Relaxed structures: V2TaNbO8

In V2TaNbO8, the spins of the V atoms were started parallel, alternating in sign from one plane of V to the next, or absent. Indices refer to the conventional cell of the ordered crystal (Pm). The atoms, the lattice and the sizes of the moments relaxed in each state.

V2TaNbO8 (Pm), spins ferromagnetic, relaxed in LDA (VASP):
{"group": "Pm", "cell": {"a": 4.641, "b": 2.939, "c": 9.311, "beta": 90.15}, "sites": [["Nb", "1a", 0.0131, 0, 0.8591], ["O", "1a", 0.2944, 0, 0.2301], ["O", "1a", 0.2993, 0, 0.7177], ["O", "1a", 0.6969, 0, 0.5229], ["O", "1a", 0.7009, 0, 0.0275], ["O", "1b", 0.1967, 0.5, 0.4764], ["O", "1b", 0.2037, 0.5, 0.9777], ["O", "1b", 0.781, 0.5, 0.7699], ["O", "1b", 0.8052, 0.5, 0.2808], ["Ta", "1b", 0.5095, 0.5, 0.1374], ["V", "1a", 0.9977, 0, 0.3914], ["V", "1b", 0.5016, 0.5, 0.6093]]}

V2TaNbO8 (Pm), spins alternating (010) planes, relaxed in LDA (VASP):
{"group": "Pm", "cell": {"a": 4.634, "b": 2.913, "c": 9.358, "beta": 90.16}, "sites": [["Nb", "1a", 0.0105, 0, 0.8602], ["O", "1a", 0.2915, 0, 0.2302], ["O", "1a", 0.2978, 0, 0.7163], ["O", "1a", 0.6988, 0, 0.526], ["O", "1a", 0.7062, 0, 0.0283], ["O", "1b", 0.1988, 0.5, 0.4728], ["O", "1b", 0.2089, 0.5, 0.9762], ["O", "1b", 0.7788, 0.5, 0.7691], ["O", "1b", 0.8044, 0.5, 0.2821], ["Ta", "1b", 0.508, 0.5, 0.1369], ["V", "1a", 0.9964, 0, 0.3901], ["V", "1b", 0.4999, 0.5, 0.6117]]}

V2TaNbO8 (Pm), no spin, relaxed in LDA (VASP):
{"group": "Pm", "cell": {"a": 4.654, "b": 2.876, "c": 9.384, "beta": 90.12}, "sites": [["Nb", "1a", 0.0092, 0, 0.8604], ["O", "1a", 0.2908, 0, 0.2322], ["O", "1a", 0.299, 0, 0.7165], ["O", "1a", 0.7023, 0, 0.5238], ["O", "1a", 0.7092, 0, 0.0277], ["O", "1b", 0.2017, 0.5, 0.4752], ["O", "1b", 0.2116, 0.5, 0.9768], ["O", "1b", 0.7771, 0.5, 0.7673], ["O", "1b", 0.806, 0.5, 0.2814], ["Ta", "1b", 0.5068, 0.5, 0.1364], ["V", "1a", 0.9914, 0, 0.39], ["V", "1b", 0.495, 0.5, 0.6122]]}
